Relaxed structures: Ni2In3

Films of Ni2In3 with (0001) faces were cut to different thicknesses. Each has the bulk's composition, and bare surfaces. The in-plane lattice was held at the bulk's, and all atoms relaxed.

The (0001) surface of Ni2In3 (P-3m1), 5.2 Å film, relaxed in LDA (VASP):
5
Lattice="4.3033 0 0 -2.1517 3.7268 0 0 0 16.7075" pbc="T T F"
In 2.152 1.242 6.533
Ni 0 2.485 7.535
In 0 0 8.354
Ni 2.152 1.242 9.173
In 0 2.485 10.174

The (0001) surface of Ni2In3 (P-3m1), 10.5 Å film, relaxed in LDA (VASP):
10
Lattice="4.3033 0 0 -2.1517 3.7268 0 0 0 21.9424" pbc="T T F"
In 2.152 1.242 6.554
Ni 0 2.485 7.59
In 0 0 8.303
Ni 2.152 1.242 9.177
In 0 2.485 10.164
In 2.152 1.242 11.778
Ni 0 2.485 12.765
In 0 0 13.639
Ni 2.152 1.242 14.353
In 0 2.485 15.388

The (0001) surface of Ni2In3 (P-3m1), 15.7 Å film, relaxed in LDA (VASP):
15
Lattice="4.3033 0 0 -2.1517 3.7268 0 0 0 27.1772" pbc="T T F"
In 2.152 1.242 6.521
Ni 0 2.485 7.565
In 0 0 8.303
Ni 2.152 1.242 9.153
In 0 2.485 10.179
In 2.152 1.242 11.748
Ni 0 2.485 12.849
In 0 0 13.589
Ni 2.152 1.242 14.328
In 0 2.485 15.43
In 2.152 1.242 16.998
Ni 0 2.485 18.024
In 0 0 18.874
Ni 2.152 1.242 19.613
In 0 2.485 20.656
